Relaxed structures: BeS

In BeS, one Be atom in 27 was replaced by C, Si or Co. All runs used one cell of 54 atoms, in which the atoms and the lattice relaxed.

C substituting for Be in BeS (F-43m), 1 in 27, relaxed in r2SCAN (VASP):
{"group": "F-43m", "cell": {"a": 14.627}, "sites": [["Be", "16e", 0.1667, 0.1667, 0.6667], ["Be", "16e", 0.1667, 0.1667, 0.3333], ["Be", "24f", 0, 0, 0.3334], ["Be", "48h", 0.0003, 0.1667, 0.8333], ["C", "4a", 0, 0, 0], ["S", "4d", 0.25, 0.25, 0.75], ["S", "16e", 0.0833, 0.0833, 0.4167], ["S", "16e", 0.0849, 0.0849, 0.0849], ["S", "24g", 0.0833, 0.25, 0.25], ["S", "48h", 0.0834, 0.0834, 0.75]]}

C substituting for Be in BeS (F-43m), 1 in 27, relaxed in PBEsol (VASP):
{"group": "F-43m", "cell": {"a": 14.523}, "sites": [["Be", "16e", 0.1667, 0.1667, 0.6667], ["Be", "16e", 0.1667, 0.1667, 0.3333], ["Be", "24f", 0, 0, 0.3334], ["Be", "48h", 0.0003, 0.1666, 0.8334], ["C", "4a", 0, 0, 0], ["S", "4d", 0.25, 0.25, 0.75], ["S", "16e", 0.0833, 0.0833, 0.4167], ["S", "16e", 0.0843, 0.0843, 0.0843], ["S", "24g", 0.0833, 0.25, 0.25], ["S", "48h", 0.0834, 0.0834, 0.75]]}

C substituting for Be in BeS (F-43m), 1 in 27, relaxed in optPBE-vdW (VASP):
{"group": "F-43m", "cell": {"a": 14.695}, "sites": [["Be", "16e", 0.1667, 0.1667, 0.6667], ["Be", "16e", 0.1667, 0.1667, 0.3333], ["Be", "24f", 0, 0, 0.3334], ["Be", "48h", 0.0003, 0.1669, 0.8331], ["C", "4a", 0, 0, 0], ["S", "4d", 0.25, 0.25, 0.75], ["S", "16e", 0.0833, 0.0833, 0.4167], ["S", "16e", 0.0857, 0.0857, 0.0857], ["S", "24g", 0.0833, 0.25, 0.25], ["S", "48h", 0.0833, 0.0833, 0.75]]}

Si substituting for Be in BeS (F-43m), 1 in 27, relaxed in r2SCAN (VASP):
{"group": "F-43m", "cell": {"a": 14.74}, "sites": [["Be", "16e", 0.1665, 0.1665, 0.3335], ["Be", "16e", 0.1666, 0.1666, 0.6666], ["Be", "24f", 0, 0, 0.3333], ["Be", "48h", 0.0002, 0.169, 0.169], ["S", "4d", 0.25, 0.25, 0.75], ["S", "16e", 0.0833, 0.0833, 0.4167], ["S", "16e", 0.0948, 0.0948, 0.0948], ["S", "24g", 0.0832, 0.25, 0.25], ["S", "48h", 0.0833, 0.0833, 0.7501], ["Si", "4a", 0, 0, 0]]}

Si substituting for Be in BeS (F-43m), 1 in 27, relaxed in PBEsol (VASP):
{"group": "F-43m", "cell": {"a": 14.635}, "sites": [["Be", "16e", 0.1666, 0.1666, 0.3334], ["Be", "16e", 0.1666, 0.1666, 0.6666], ["Be", "24f", 0, 0, 0.3334], ["Be", "48h", 0.0001, 0.1689, 0.8311], ["S", "4d", 0.25, 0.25, 0.75], ["S", "16e", 0.0833, 0.0833, 0.4167], ["S", "16e", 0.0949, 0.0949, 0.0949], ["S", "24g", 0.0832, 0.25, 0.25], ["S", "48h", 0.0833, 0.0833, 0.7501], ["Si", "4a", 0, 0, 0]]}

Si substituting for Be in BeS (F-43m), 1 in 27, relaxed in optPBE-vdW (VASP):
{"group": "F-43m", "cell": {"a": 14.806}, "sites": [["Be", "16e", 0.1665, 0.1665, 0.3335], ["Be", "16e", 0.1666, 0.1666, 0.6666], ["Be", "24f", 0, 0, 0.3333], ["Be", "48h", 0.0002, 0.169, 0.169], ["S", "4d", 0.25, 0.25, 0.75], ["S", "16e", 0.0833, 0.0833, 0.4167], ["S", "16e", 0.0951, 0.0951, 0.0951], ["S", "24g", 0.0832, 0.25, 0.25], ["S", "48h", 0.0833, 0.0833, 0.7501], ["Si", "4a", 0, 0, 0]]}

Co substituting for Be in BeS (F-43m), 1 in 27, spin-polarized, relaxed in r2SCAN (VASP):
{"group": "F-43m", "cell": {"a": 14.668}, "sites": [["Be", "16e", 0.1666, 0.1666, 0.3334], ["Be", "16e", 0.1666, 0.1666, 0.6666], ["Be", "24f", 0, 0, 0.3333], ["Be", "48h", 0.0001, 0.1677, 0.1677], ["Co", "4a", 0, 0, 0], ["S", "4d", 0.25, 0.25, 0.75], ["S", "16e", 0.0833, 0.0833, 0.4167], ["S", "16e", 0.088, 0.088, 0.088], ["S", "24g", 0.0835, 0.25, 0.25], ["S", "48h", 0.0833, 0.0833, 0.75]]}

Co substituting for Be in BeS (F-43m), 1 in 27, spin-polarized, relaxed in PBEsol (VASP):
{"group": "F-43m", "cell": {"a": 14.559}, "sites": [["Be", "16e", 0.1666, 0.1666, 0.3334], ["Be", "16e", 0.1666, 0.1666, 0.6666], ["Be", "24f", 0, 0, 0.3333], ["Be", "48h", 0.0001, 0.1675, 0.8325], ["Co", "4a", 0, 0, 0], ["S", "4d", 0.25, 0.25, 0.75], ["S", "16e", 0.0833, 0.0833, 0.4167], ["S", "16e", 0.0872, 0.0872, 0.0872], ["S", "24g", 0.0835, 0.25, 0.25], ["S", "48h", 0.0833, 0.0833, 0.75]]}

Co substituting for Be in BeS (F-43m), 1 in 27, spin-polarized, relaxed in optPBE-vdW (VASP):
{"group": "F-43m", "cell": {"a": 14.727}, "sites": [["Be", "16e", 0.1666, 0.1666, 0.3334], ["Be", "16e", 0.1666, 0.1666, 0.6666], ["Be", "24f", 0, 0, 0.3333], ["Be", "48h", 0, 0.1677, 0.1677], ["Co", "4a", 0, 0, 0], ["S", "4d", 0.25, 0.25, 0.75], ["S", "16e", 0.0833, 0.0833, 0.4167], ["S", "16e", 0.0879, 0.0879, 0.0879], ["S", "24g", 0.0835, 0.25, 0.25], ["S", "48h", 0.0833, 0.0833, 0.75]]}
